Relaxed structures from a DFT study of interstitial Li in Si (Fd-3m)

They can include metastable forms and reference structures, such as a clean host or a free molecule. Learned potentials proposed many of the starting structures, and made any amorphous part.

A periodic cell (LiSi54, charge +1), relaxed in r2SCAN:
55
Lattice="8.1665 -8.1665 0 8.1665 0 8.1665 0 -8.1665 8.1665" pbc="T T T"
Si 7.482 -6.125 2.044
Si 4.764 -3.407 2.043
Si 2.005 -0.716 1.998
Si 8.848 -10.208 3.424
Si 6.122 -7.485 3.405
Si 3.405 -4.766 3.406
Si 7.481 -8.843 4.758
Si 4.764 -6.125 4.757
Si 10.19 -6.13 4.761
Si 2.046 -3.409 4.759
Si 7.48 -3.408 4.759
Si 4.759 -0.7 4.761
Si 8.851 -12.923 6.137
Si 6.132 -10.205 6.134
Si 11.56 -10.213 6.136
Si 3.406 -7.483 6.123
Si 8.843 -7.496 6.136
Si 6.122 -4.768 6.123
Si 7.488 -11.566 7.486
Si 10.203 -8.852 7.487
Si 4.765 -8.84 7.476
Si 2.05 -6.124 7.477
Si 7.478 -6.128 7.476
Si 12.929 -6.126 7.508
Si 4.762 -3.411 7.476
Si 10.178 -3.372 7.51
Si 7.517 -0.71 7.508
Si 8.845 -15.633 8.845
Si 3.422 -10.209 8.845
Si 14.271 -10.207 8.842
Si 8.848 -4.785 8.844
Si 6.133 -12.923 8.855
Si 11.564 -12.925 8.851
Si 8.846 -10.21 8.854
Si 6.13 -7.493 8.85
Si 11.559 -7.497 8.856
Si 10.207 -11.569 10.206
Si 7.487 -8.849 10.205
Si 12.93 -8.846 10.21
Si 4.764 -6.126 10.193
Si 10.211 -6.125 10.211
Si 7.524 -3.365 10.162
Si 11.519 -15.705 11.523
Si 14.346 -12.879 11.519
Si 8.845 -12.925 11.568
Si 6.13 -10.21 11.566
Si 11.563 -10.208 11.567
Si 8.848 -7.493 11.568
Li 12.923 -14.286 12.935
Si 12.935 -11.554 12.926
Si 10.214 -8.842 12.926
Si 7.504 -6.121 12.927
Si 14.331 -15.693 14.335
Si 11.528 -12.89 14.337
Si 8.847 -10.209 14.274

A periodic cell (LiSi128, charge +1), relaxed in r2SCAN:
129
Lattice="10.8887 -10.8887 0 10.8887 0 10.8887 0 -10.8887 10.8887" pbc="T T T"
Si 10.207 -8.847 2.044
Si 7.486 -6.126 2.044
Si 4.757 -3.401 2.043
Si 2.043 -0.687 2.043
Si 11.565 -12.926 3.407
Si 8.847 -10.209 3.403
Si 6.125 -7.486 3.402
Si 3.407 -4.768 3.407
Si 4.727 -0.717 4.727
Si 10.205 -11.567 4.768
Si 7.486 -8.847 4.763
Si 12.927 -8.845 4.764
Si 4.766 -6.128 4.768
Si 10.205 -6.127 4.768
Si 2.041 -3.403 4.757
Si 7.487 -3.406 4.765
Si 11.579 -15.643 6.131
Si 8.847 -12.932 6.127
Si 14.281 -12.94 6.131
Si 6.127 -10.206 6.127
Si 11.571 -10.208 6.126
Si 3.401 -7.486 6.126
Si 8.845 -7.488 6.128
Si 6.124 -4.762 6.126
Si 10.209 -14.29 7.488
Si 7.486 -11.57 7.487
Si 12.928 -11.571 7.487
Si 4.763 -8.847 7.487
Si 10.21 -8.848 7.487
Si 15.632 -8.848 7.486
Si 2.043 -6.125 7.488
Si 7.485 -6.123 7.487
Si 12.928 -6.126 7.486
Si 4.762 -3.405 7.488
Si 10.206 -3.405 7.486
Si 7.486 -0.701 7.487
Si 6.126 -12.932 8.847
Si 3.402 -10.207 8.847
Si 8.845 -10.206 8.847
Si 6.127 -7.488 8.846
Si 11.571 -7.488 8.848
Si 8.845 -4.762 8.848
Si 11.571 -18.366 8.855
Si 8.855 -15.65 8.854
Si 14.291 -15.653 8.851
Si 11.568 -12.93 8.851
Si 17.004 -12.933 8.855
Si 14.289 -10.217 8.854
Si 10.215 -17.006 10.215
Si 7.487 -14.291 10.209
Si 12.93 -14.292 10.208
Si 4.768 -11.566 10.205
Si 10.206 -11.567 10.208
Si 15.645 -11.576 10.216
Si 2.042 -8.847 10.209
Si 7.485 -8.848 10.211
Si 12.93 -8.849 10.209
Si 18.374 -8.848 10.229
Si 4.766 -6.127 10.207
Si 10.204 -6.129 10.205
Si 15.616 -6.089 10.246
Si 7.485 -3.403 10.208
Si 12.931 -3.403 10.214
Si 10.244 -0.717 10.245
Si 11.579 -21.091 11.58
Si 8.855 -18.367 11.571
Si 14.291 -18.372 11.568
Si 17.011 -15.652 11.568
Si 6.13 -15.642 11.58
Si 11.574 -15.648 11.576
Si 3.407 -12.926 11.565
Si 8.849 -12.931 11.569
Si 14.286 -12.936 11.576
Si 19.731 -12.941 11.58
Si 6.125 -10.208 11.572
Si 11.569 -10.21 11.568
Si 17.005 -10.217 11.573
Si 8.846 -7.487 11.572
Si 14.28 -7.491 11.581
Si 11.565 -4.768 11.564
Si 12.931 -17.016 12.932
Si 10.206 -14.292 12.932
Si 15.655 -14.292 12.931
Si 7.488 -11.569 12.929
Si 12.93 -11.567 12.931
Si 18.375 -11.57 12.933
Si 4.763 -8.845 12.928
Si 10.208 -8.85 12.929
Si 15.652 -8.847 12.932
Si 7.484 -6.125 12.928
Si 12.928 -6.118 12.933
Si 10.215 -3.405 12.932
Si 14.282 -21.088 14.282
Si 11.567 -18.372 14.292
Si 17.005 -18.366 14.29
Si 8.849 -15.654 14.292
Si 14.286 -15.646 14.287
Si 19.727 -15.643 14.283
Si 6.133 -12.939 14.283
Si 11.576 -12.937 14.287
Si 17.011 -12.929 14.292
Si 8.854 -10.216 14.291
Si 14.293 -10.21 14.292
Si 11.578 -7.494 14.283
Si 15.646 -17.007 15.647
Si 10.216 -11.576 15.646
Si 7.485 -8.847 15.633
Si 10.244 -6.089 15.616
Si 12.93 -14.292 15.657
Si 18.373 -14.288 15.654
Si 15.655 -11.567 15.656
Si 12.933 -8.849 15.654
Si 16.966 -21.145 16.967
Si 14.289 -18.367 17.006
Si 19.783 -18.328 16.966
Si 11.567 -15.654 17.013
Si 17.006 -15.65 17.006
Si 8.854 -12.932 17.005
Si 14.292 -12.929 17.013
Si 11.571 -10.215 17.007
Li 18.369 -19.732 18.381
Si 18.375 -16.994 18.374
Si 15.653 -14.289 18.375
Si 12.932 -11.568 18.375
Si 10.228 -8.846 18.375
Si 14.282 -15.643 19.729
Si 11.578 -12.94 19.729
Si 19.782 -21.144 19.783
Si 16.966 -18.328 19.784

A periodic cell (LiSi54, charge +1), relaxed in HSE06:
55
Lattice="8.1665 -8.1665 0 8.1665 0 8.1665 0 -8.1665 8.1665" pbc="T T T"
Si 7.482 -6.125 2.044
Si 4.764 -3.407 2.043
Si 2.005 -0.716 1.998
Si 8.848 -10.208 3.424
Si 6.122 -7.485 3.405
Si 3.405 -4.766 3.406
Si 7.481 -8.843 4.758
Si 4.764 -6.125 4.757
Si 10.19 -6.13 4.761
Si 2.046 -3.409 4.759
Si 7.48 -3.408 4.759
Si 4.759 -0.7 4.761
Si 8.851 -12.923 6.137
Si 6.132 -10.205 6.134
Si 11.56 -10.213 6.136
Si 3.406 -7.483 6.123
Si 8.843 -7.496 6.136
Si 6.122 -4.768 6.123
Si 7.488 -11.566 7.486
Si 10.203 -8.852 7.487
Si 4.765 -8.84 7.476
Si 2.05 -6.124 7.477
Si 7.478 -6.128 7.476
Si 12.929 -6.126 7.508
Si 4.762 -3.411 7.476
Si 10.178 -3.372 7.51
Si 7.517 -0.71 7.508
Si 8.845 -15.633 8.845
Si 3.422 -10.209 8.845
Si 14.271 -10.207 8.842
Si 8.848 -4.785 8.844
Si 6.133 -12.923 8.855
Si 11.564 -12.925 8.851
Si 8.846 -10.21 8.854
Si 6.13 -7.493 8.85
Si 11.559 -7.497 8.856
Si 10.207 -11.569 10.206
Si 7.487 -8.849 10.205
Si 12.93 -8.846 10.21
Si 4.764 -6.126 10.193
Si 10.211 -6.125 10.211
Si 7.524 -3.365 10.162
Si 11.519 -15.705 11.523
Si 14.346 -12.879 11.519
Si 8.845 -12.925 11.568
Si 6.13 -10.21 11.566
Si 11.563 -10.208 11.567
Si 8.848 -7.493 11.568
Li 12.923 -14.286 12.935
Si 12.935 -11.554 12.926
Si 10.214 -8.842 12.926
Si 7.504 -6.121 12.927
Si 14.331 -15.693 14.335
Si 11.528 -12.89 14.337
Si 8.847 -10.209 14.274

A periodic cell (LiSi54, net moment 1 μB), relaxed in HSE06:
55
Lattice="8.1665 -8.1665 0 8.1665 0 8.1665 0 -8.1665 8.1665" pbc="T T T"
Si 7.482 -6.124 2.039
Si 4.764 -3.407 2.039
Si 2.006 -0.716 1.995
Si 8.848 -10.209 3.426
Si 6.122 -7.485 3.407
Si 3.405 -4.767 3.408
Si 7.48 -8.843 4.755
Si 4.764 -6.125 4.756
Si 10.191 -6.128 4.758
Si 2.047 -3.409 4.757
Si 7.481 -3.408 4.756
Si 4.761 -0.698 4.758
Si 8.85 -12.925 6.139
Si 6.13 -10.206 6.136
Si 11.562 -10.212 6.138
Si 3.404 -7.484 6.127
Si 8.843 -7.494 6.138
Si 6.123 -4.766 6.127
Si 7.487 -11.567 7.483
Si 10.204 -8.851 7.484
Si 4.765 -8.841 7.474
Si 2.048 -6.125 7.476
Si 7.479 -6.126 7.475
Si 12.929 -6.126 7.498
Si 4.763 -3.41 7.475
Si 10.177 -3.371 7.504
Si 7.519 -0.711 7.502
Si 8.843 -15.635 8.849
Si 3.421 -10.211 8.848
Si 14.274 -10.205 8.845
Si 8.851 -4.784 8.848
Si 6.131 -12.924 8.856
Si 11.563 -12.925 8.855
Si 8.846 -10.21 8.856
Si 6.13 -7.493 8.855
Si 11.562 -7.495 8.856
Si 10.206 -11.569 10.204
Si 7.488 -8.849 10.203
Si 12.93 -8.845 10.205
Si 4.764 -6.125 10.194
Si 10.212 -6.127 10.206
Si 7.524 -3.365 10.158
Si 11.517 -15.707 11.528
Si 14.347 -12.875 11.525
Si 8.844 -12.926 11.572
Si 6.13 -10.211 11.57
Si 11.563 -10.207 11.571
Si 8.848 -7.492 11.571
Li 12.925 -14.288 12.937
Si 12.933 -11.555 12.922
Si 10.213 -8.842 12.922
Si 7.502 -6.122 12.924
Si 14.332 -15.695 14.342
Si 11.526 -12.888 14.344
Si 8.847 -10.209 14.278

A periodic cell (LiSi54, charge +1), relaxed in DD-RSH-CAM:
55
Lattice="8.1665 -8.1665 0 8.1665 0 8.1665 0 -8.1665 8.1665" pbc="T T T"
Si 7.482 -6.125 2.044
Si 4.764 -3.407 2.043
Si 2.005 -0.716 1.998
Si 8.848 -10.208 3.424
Si 6.122 -7.485 3.405
Si 3.405 -4.766 3.406
Si 7.481 -8.843 4.758
Si 4.764 -6.125 4.757
Si 10.19 -6.13 4.761
Si 2.046 -3.409 4.759
Si 7.48 -3.408 4.759
Si 4.759 -0.7 4.761
Si 8.851 -12.923 6.137
Si 6.132 -10.205 6.134
Si 11.56 -10.213 6.136
Si 3.406 -7.483 6.123
Si 8.843 -7.496 6.136
Si 6.122 -4.768 6.123
Si 7.488 -11.566 7.486
Si 10.203 -8.852 7.487
Si 4.765 -8.84 7.476
Si 2.05 -6.124 7.477
Si 7.478 -6.128 7.476
Si 12.929 -6.126 7.508
Si 4.762 -3.411 7.476
Si 10.178 -3.372 7.51
Si 7.517 -0.71 7.508
Si 8.845 -15.633 8.845
Si 3.422 -10.209 8.845
Si 14.271 -10.207 8.842
Si 8.848 -4.785 8.844
Si 6.133 -12.923 8.855
Si 11.564 -12.925 8.851
Si 8.846 -10.21 8.854
Si 6.13 -7.493 8.85
Si 11.559 -7.497 8.856
Si 10.207 -11.569 10.206
Si 7.487 -8.849 10.205
Si 12.93 -8.846 10.21
Si 4.764 -6.126 10.193
Si 10.211 -6.125 10.211
Si 7.524 -3.365 10.162
Si 11.519 -15.705 11.523
Si 14.346 -12.879 11.519
Si 8.845 -12.925 11.568
Si 6.13 -10.21 11.566
Si 11.563 -10.208 11.567
Si 8.848 -7.493 11.568
Li 12.923 -14.286 12.935
Si 12.935 -11.554 12.926
Si 10.214 -8.842 12.926
Si 7.504 -6.121 12.927
Si 14.331 -15.693 14.335
Si 11.528 -12.89 14.337
Si 8.847 -10.209 14.274

A periodic cell (LiSi54, net moment 1 μB), relaxed in DD-RSH-CAM:
55
Lattice="8.1665 -8.1665 0 8.1665 0 8.1665 0 -8.1665 8.1665" pbc="T T T"
Si 7.482 -6.124 2.039
Si 4.764 -3.407 2.039
Si 2.006 -0.716 1.995
Si 8.848 -10.209 3.426
Si 6.122 -7.485 3.407
Si 3.405 -4.767 3.408
Si 7.48 -8.843 4.755
Si 4.764 -6.125 4.756
Si 10.191 -6.128 4.758
Si 2.047 -3.409 4.757
Si 7.481 -3.408 4.756
Si 4.761 -0.698 4.758
Si 8.85 -12.925 6.139
Si 6.13 -10.206 6.136
Si 11.562 -10.212 6.138
Si 3.404 -7.484 6.127
Si 8.843 -7.494 6.138
Si 6.123 -4.766 6.127
Si 7.487 -11.567 7.483
Si 10.204 -8.851 7.484
Si 4.765 -8.841 7.474
Si 2.048 -6.125 7.476
Si 7.479 -6.126 7.475
Si 12.929 -6.126 7.498
Si 4.763 -3.41 7.475
Si 10.177 -3.371 7.504
Si 7.519 -0.711 7.502
Si 8.843 -15.635 8.849
Si 3.421 -10.211 8.848
Si 14.274 -10.205 8.845
Si 8.851 -4.784 8.848
Si 6.131 -12.924 8.856
Si 11.563 -12.925 8.855
Si 8.846 -10.21 8.856
Si 6.13 -7.493 8.855
Si 11.562 -7.495 8.856
Si 10.206 -11.569 10.204
Si 7.488 -8.849 10.203
Si 12.93 -8.845 10.205
Si 4.764 -6.125 10.194
Si 10.212 -6.127 10.206
Si 7.524 -3.365 10.158
Si 11.517 -15.707 11.528
Si 14.347 -12.875 11.525
Si 8.844 -12.926 11.572
Si 6.13 -10.211 11.57
Si 11.563 -10.207 11.571
Si 8.848 -7.492 11.571
Li 12.925 -14.288 12.937
Si 12.933 -11.555 12.922
Si 10.213 -8.842 12.922
Si 7.502 -6.122 12.924
Si 14.332 -15.695 14.342
Si 11.526 -12.888 14.344
Si 8.847 -10.209 14.278
